Relaxed structures: In2Ir2O7

In In2Ir2O7, a fraction x of the In atoms was replaced by Fe. Every composition used one cell of 22 atoms with 4 of these sites, and the atoms and the lattice relaxed.

In2Ir2O7 (Fd-3m), relaxed in r2SCAN:
{"group": "Fd-3m", "origin": 2, "cell": {"a": 10.012}, "sites": [["In", "16c", 0, 0, 0], ["Ir", "16d", 0, 0, 0.5], ["O", "8a", 0.125, 0.125, 0.125], ["O", "48f", 0.0869, 0.375, 0.875]]}

In2Ir2O7 (Fd-3m), relaxed in HSE06:
{"group": "Fd-3m", "origin": 2, "cell": {"a": 9.973}, "sites": [["In", "16c", 0, 0, 0], ["Ir", "16d", 0, 0, 0.5], ["O", "8a", 0.125, 0.125, 0.125], ["O", "48f", 0.0861, 0.375, 0.875]]}

In3FeIr4O14 (R-3m), spin-polarized, relaxed in r2SCAN (doubtful):
{"group": "R-3m", "cell": {"a": 7.056, "c": 17.12}, "sites": [["Fe", "3b", 0, 0, 0.5], ["In", "9e", 0, 0.5, 0], ["Ir", "3a", 0, 0, 0], ["Ir", "9d", 0, 0.5, 0.5], ["O", "6c", 0, 0, 0.3855], ["O", "18h", 0.0445, 0.5222, 0.6141], ["O", "18h", 0.0521, 0.5261, 0.8623]]}

InFeIr2O7 (Imma), spin-polarized, not the ground state, relaxed in r2SCAN (doubtful):
{"group": "Imma", "cell": {"a": 6.949, "b": 6.981, "c": 9.894}, "sites": [["Fe", "4c", 0.25, 0.25, 0.25], ["In", "4b", 0, 0, 0.5], ["Ir", "4a", 0, 0, 0], ["Ir", "4d", 0.25, 0.25, 0.75], ["O", "4e", 0, 0.25, 0.0861], ["O", "4e", 0, 0.25, 0.3547], ["O", "4e", 0, 0.25, 0.6498], ["O", "16j", 0.2137, 0.0297, 0.8723]]}

InFe3Ir4O14 (R-3m), spin-polarized, not the ground state, unstable to distortion according to a learned potential, relaxed in r2SCAN (doubtful):
{"group": "R-3m", "cell": {"a": 6.916, "c": 16.981}, "sites": [["Fe", "9d", 0, 0.5, 0.5], ["In", "3a", 0, 0, 0], ["Ir", "3b", 0, 0, 0.5], ["Ir", "9e", 0, 0.5, 0], ["O", "6c", 0, 0, 0.1333], ["O", "18h", 0.0418, 0.5209, 0.3685], ["O", "18h", 0.0443, 0.5222, 0.1143]]}

Fe2Ir2O7 (Fd-3m), spin-polarized, not the ground state, relaxed in r2SCAN:
{"group": "Fd-3m", "origin": 2, "cell": {"a": 9.712}, "sites": [["Fe", "16c", 0, 0, 0], ["Ir", "16d", 0, 0, 0.5], ["O", "8a", 0.125, 0.125, 0.125], ["O", "48f", 0.0975, 0.375, 0.875]]}
